Computed properties of Al2SnI6 (R3)

This crystal was modelled from Ga2SnI6 (R3) by replacing Ga by Al.

HSE06+D3: hybrid DFT (VASP), gave the structure
r2SCAN+D3(BJ): meta-GGA DFT (our DFT code), relaxed for itself
SevenNet-0+D3(BJ): machine-learned potential, relaxed for itself

Computing times, on virtual CPUs of a shared AMD EPYC server
Method | k-points | One run
HSE06+D3 (VASP) | 2×2×2 | not given
r2SCAN+D3(BJ) (our DFT code) | 4×4×4 | 60 s on 1 CPU
r2SCAN (GPAW) | 4×4×4 | not given
PBE0 (VASP) | 2×2×2 | not given
HSE06+BSE (VASP) | 4×4×4 | not given
SevenNet-0+D3(BJ) | n/a | under 1 s on 1 CPU
One run is the wall time to compute the 9-atom cell from scratch, at fixed geometry with those k-points, plus any analysis of its bands, orbitals and charges, which differs between methods. Semilocal runs correct the energies, forces and stresses of HSE06+D3 (VASP) for a coarse k-mesh, and a single run's time leaves them out. The time of a method with +BSE in its name includes its semilocal bands and screening, but not the run whose gap it borrows.

Spin-orbit coupling is left out of the properties listed below, though the crystal holds I. The formation energy's elemental references include the I2 molecule. HSE06+D3 (VASP): In tests on layered crystals, this functional mostly had a layer's own lattice within 1%, but put the layers 2 to 3% too far apart. The HSE06+D3 k-mesh is coarse, which can put its gap about 0.05 eV off.

The crystal is trigonal (R3). Its primitive cell in extended XYZ format, in Å:
9
Lattice="3.7279 2.1523 8.0917 -3.7279 2.1523 8.0917 0 -4.3047 8.0917" pbc="T T T"
Al 0 0 0.072
Al 0 0 21.862
Sn 0 0 15.021
I -1.296 2.246 9.07
I 2.593 -0.001 9.07
I -1.298 -2.245 9.07
I 1.292 -2.05 12.872
I -2.421 -0.094 12.872
I 1.129 2.144 12.872

At 0 K, HSE06+D3 finds no imaginary vibration at the zone centre, though SevenNet-0+D3(BJ) finds a vibration that is very soft or unstable.

Band gap (eV): HSE06+D3 gives 2.79, r2SCAN+D3(BJ) gives 2.31
Formation energy (eV/atom): r2SCAN+D3(BJ) gives −0.844, SevenNet-0+D3(BJ) gives −0.850
Volume per atom (Å³): HSE06+D3 gives 43.28, r2SCAN+D3(BJ) gives 41.00, SevenNet-0+D3(BJ) gives 40.32
Harmonic-mean electron mass (m_e): r2SCAN+D3(BJ) gives 2.385

In HSE06+D3 the gap is indirect; the valence edge is mainly I p. Local-orbital PBEsol+D3(BJ) in the program SIESTA disagrees on the harmonic-mean electron mass, giving 0.684 m_e. rVV10 in our DFT code disagrees on the harmonic-mean electron mass, giving 1.324 m_e. Excitons were added by the Bethe-Salpeter equation (HSE06+BSE, in VASP), on r2SCAN bands moved rigidly to the gap of HSE06+D3. In tests, such excitons' binding energies lay 10 to 90% above those of published calculations. The ions are held still. In a polar crystal their screening weakens the real binding, at times severalfold if it is well under 1 eV. HSE06's gap is often 1 to 3 eV too narrow in a wide-gap crystal, and about 1 eV in a thin film, which puts the excitons too low by as much, and an index up to 15% too high. In HSE06+BSE, the lowest direct exciton's binding energy is 0.63 eV and the lowest bright exciton's energy is 2.44 eV. The binding energy counts from the smallest direct gap, and that exciton is dark or weak.